Relaxed structures: La2BiTe

Films of La2BiTe with (11-20) faces were cut to different thicknesses. Each has the bulk's composition, and bare surfaces. Indices refer to the conventional cell of the ordered crystal (R-3m). The in-plane lattice was held at the bulk's, and all atoms relaxed.

La2BiTe (R-3m), relaxed in r2SCAN+D4:
{"group": "R-3m", "cell": {"a": 4.647, "c": 22.641}, "sites": [["Bi", "3a", 0, 0, 0], ["La", "6c", 0, 0, 0.2506], ["Te", "3b", 0, 0, 0.5]]}

The (11-20) surface of La2BiTe (R-3m), 4.6 Å film, relaxed in r2SCAN:
8
Lattice="8.0373 -0.0018 0 -2.7014 7.6078 0 0 0 15.2937" pbc="T T F"
Te 4.019 -0.001 6.34
Bi -1.351 3.804 6.256
La 1.32 1.889 6.882
La 4.016 5.718 6.882
La 5.367 1.914 8.412
La -0.031 5.692 8.412
Bi 0 0 9.037
Te 2.668 3.803 8.953

The (11-20) surface of La2BiTe (R-3m), 4.6 Å film, relaxed in PBEsol:
8
Lattice="7.8978 -0.0094 0 -2.6618 7.4962 0 0 0 15.2937" pbc="T T F"
Te 3.949 -0.005 6.347
Bi -1.331 3.748 6.272
La 1.31 1.858 6.869
La 3.926 5.628 6.869
La 5.257 1.88 8.425
La -0.021 5.606 8.425
Te 2.618 3.743 8.947
Bi 0 0 9.022

The (11-20) surface of La2BiTe (R-3m), 4.6 Å film, relaxed in r2SCAN+D4:
8
Lattice="8.0097 -0.0029 0 -2.6932 7.5848 0 0 0 15.2937" pbc="T T F"
Te 4.005 -0.001 6.334
Bi -1.347 3.792 6.255
La 1.318 1.884 6.877
La 3.999 5.698 6.877
La 5.346 1.905 8.417
La -0.029 5.676 8.417
Bi 0 0 9.039
Te 2.658 3.791 8.96

The (11-20) surface of La2BiTe (R-3m), 6.9 Å film, relaxed in r2SCAN:
12
Lattice="8.0373 -0.0018 0 -2.7014 7.6078 0 0 0 17.5875" pbc="T T F"
Bi -1.351 3.804 6.31
Te 4.019 -0.001 6.482
La 1.334 1.952 6.656
La 4.002 5.654 6.656
Bi 0 0 8.794
La 5.384 1.943 8.794
Te 2.668 3.803 8.794
La -0.048 5.663 8.794
La 1.334 1.952 10.931
La 4.002 5.654 10.931
Te 4.019 -0.001 11.105
Bi -1.351 3.804 11.277

The (11-20) surface of La2BiTe (R-3m), 6.9 Å film, relaxed in PBEsol:
12
Lattice="7.8978 -0.0094 0 -2.6618 7.4962 0 0 0 17.5875" pbc="T T F"
Bi -1.331 3.748 6.33
Te 3.949 -0.005 6.511
La 1.325 1.908 6.67
La 3.911 5.579 6.67
Bi 0 0 8.794
La 5.279 1.913 8.794
Te 2.618 3.743 8.794
La -0.043 5.574 8.794
La 1.325 1.908 10.917
La 3.911 5.579 10.917
Te 3.949 -0.005 11.077
Bi -1.331 3.748 11.257

The (11-20) surface of La2BiTe (R-3m), 6.9 Å film, relaxed in r2SCAN+D4:
12
Lattice="8.0097 -0.0029 0 -2.6932 7.5848 0 0 0 17.5875" pbc="T T F"
Bi -1.347 3.792 6.308
Te 4.005 -0.001 6.484
La 1.331 1.944 6.652
La 3.985 5.638 6.652
Bi 0 0 8.794
La 5.366 1.938 8.794
Te 2.658 3.791 8.794
La -0.049 5.644 8.794
La 1.331 1.944 10.936
La 3.985 5.638 10.936
Te 4.005 -0.001 11.103
Bi -1.347 3.792 11.28

The (11-20) surface of La2BiTe (R-3m), 9.2 Å film, relaxed in r2SCAN:
16
Lattice="8.0373 -0.0018 0 -2.7014 7.6078 0 0 0 19.8812" pbc="T T F"
Bi -1.351 3.804 6.273
Te 4.019 -0.001 6.38
La 1.334 1.956 6.715
La 4.002 5.65 6.715
La 5.362 1.918 8.665
La -0.026 5.688 8.665
Bi 0 0 8.812
Te 2.668 3.803 8.884
Te 4.019 -0.001 10.997
Bi -1.351 3.804 11.069
La 1.324 1.884 11.216
La 4.011 5.722 11.216
La 5.352 1.846 13.166
La -0.017 5.76 13.166
Te 2.668 3.803 13.501
Bi 0 0 13.609

The (11-20) surface of La2BiTe (R-3m), 9.2 Å film, relaxed in PBEsol:
16
Lattice="7.8978 -0.0094 0 -2.6618 7.4962 0 0 0 19.8812" pbc="T T F"
Bi -1.331 3.748 6.318
Te 3.949 -0.005 6.419
La 1.33 1.922 6.75
La 3.906 5.565 6.75
La 5.254 1.882 8.694
La -0.018 5.605 8.694
Bi 0 0 8.833
Te 2.618 3.743 8.908
Te 3.949 -0.005 10.973
Bi -1.331 3.748 11.048
La 1.313 1.857 11.188
La 3.923 5.63 11.188
La 5.237 1.817 13.131
La -0.001 5.67 13.131
Te 2.618 3.743 13.462
Bi 0 0 13.563

The (11-20) surface of La2BiTe (R-3m), 9.2 Å film, relaxed in r2SCAN+D4:
16
Lattice="8.0097 -0.0029 0 -2.6932 7.5848 0 0 0 19.8812" pbc="T T F"
Bi -1.347 3.792 6.274
Te 4.005 -0.001 6.383
La 1.332 1.949 6.714
La 3.985 5.632 6.714
La 5.343 1.912 8.669
La -0.027 5.67 8.669
Bi 0 0 8.814
Te 2.658 3.791 8.887
Te 4.005 -0.001 10.994
Bi -1.347 3.792 11.067
La 1.32 1.878 11.212
La 3.997 5.704 11.212
La 5.331 1.84 13.168
La -0.015 5.742 13.168
Te 2.658 3.791 13.498
Bi 0 0 13.607
